Orthorhombic KMn2Br7 from first principles

This crystal was built from KTi2F7 (Cmmm) by replacing Ti by Mn, then replacing F by Br.

Method
r2SCAN: meta-GGA DFT (our DFT code), gave the structure
HSE06: hybrid DFT (our DFT code), relaxed for itself
PBEsol: plane-wave DFT (our DFT code), relaxed for itself

Computing times, on virtual CPUs of a shared AMD EPYC server
Method | k-points | One run
r2SCAN (our DFT code) | 4×4×5 | 2.5 min on 1 CPU
r2SCAN (VASP) | 4×4×5 | not given
PBEsol (our DFT code) | 4×4×5 | 64 s on 1 CPU
r2SCAN+rVV10 (our DFT code) | 4×4×5 | 79 s on 2 CPUs
TM (VASP) | 4×4×5 | not given
HSE06 (our DFT code) | 4×4×5 | 3.4 min on 8 CPUs
PBEsol+DMFT (w2dynamics) | 8×4×4 | not given
One run is the wall time to compute the 10-atom cell from scratch, at fixed geometry with those k-points, plus any analysis of its bands, orbitals and charges, which differs between methods. DMFT's k-points and times are for primitive cells, which can have fewer atoms, and one run covers its bands and all the iterations of its loop.

The cell's proportions changed by 51% as it relaxed. A machine-learned potential finds that this structure, once disturbed, distorts and gains at least 33 meV per atom. The formation energy's elemental references include the Br2 molecule and antiferromagnetic fcc Mn. Bulk KMn2Br7 was computed with parallel spins. At its relaxed geometry under PBEsol, the lower of two antiparallel starts ends about 30 meV per magnetic atom lower, so the moment, gap and stability given are not the ground state's.

Structure
The crystal is orthorhombic (Cmmm). Its primitive cell in fractional coordinates:
a, b, c = 10.152, 10.152, 4.197 Å; α, β, γ = 90°, 90°, 132.42°
Br 0.5 0.5 0.5
Br 0.7099 0.2901 0
Br 0.2901 0.7099 0
Br 0.0754 0.3355 0.5
Br 0.9246 0.6645 0.5
Br 0.3355 0.0754 0.5
Br 0.6645 0.9246 0.5
K 0 0 0
Mn 0.6353 0.3647 0.5
Mn 0.3647 0.6353 0.5

Properties
Property | Method and value
Band gap (eV) | r2SCAN gives 0.03, HSE06 gives 0.37, PBEsol gives 0.00
Formation energy (eV/atom) | r2SCAN gives −1.192, HSE06 gives −1.061, PBEsol gives −0.910
Spin moment per atom (μB) | r2SCAN gives 0.80, HSE06 gives 0.80, PBEsol gives 0.80
Volume per atom (Å³) | r2SCAN gives 31.93, HSE06 gives 34.50, PBEsol gives 30.32
Bulk modulus (GPa) | PBEsol gives 12

The r2SCAN gap is so narrow that the bands may be crossed or inverted. Dynamical mean-field theory (PBEsol+DMFT in w2dynamics; U = 6.8 eV and J = 0.76 eV on Mn d; a static U of 3 eV on Br p) describes the paramagnet at 600 K. Such results depend on U and J, and a gap is typically 0.6 eV off. The paramagnet is an insulator, whose states are 16% Mn d just below the gap and 33% just above. It has a gap of about 0.6 eV and unscreened d moments of up to 4.2 μB.

Stability
At 0 K, PBEsol finds it unstable in this magnetic order.